Relaxed structures: CsBe2BO3F2

In CsBe2BO3F2, every Cs atom was replaced by K or Rb. Each began in the structure of CsBe2BO3F2, and the atoms and the lattice relaxed within its symmetry.

RbBe2BO3F2 (R32), held on the lattice of CsBe2BO3F2, relaxed in PBEsol (VASP):
{"group": "R32", "cell": {"a": 4.466, "c": 21.176}, "sites": [["B", "3a", 0, 0, 0], ["Be", "6c", 0, 0, 0.3064], ["F", "6c", 0, 0, 0.2331], ["O", "9d", 0, 0.3089, 0], ["Rb", "3b", 0, 0, 0.5]]}
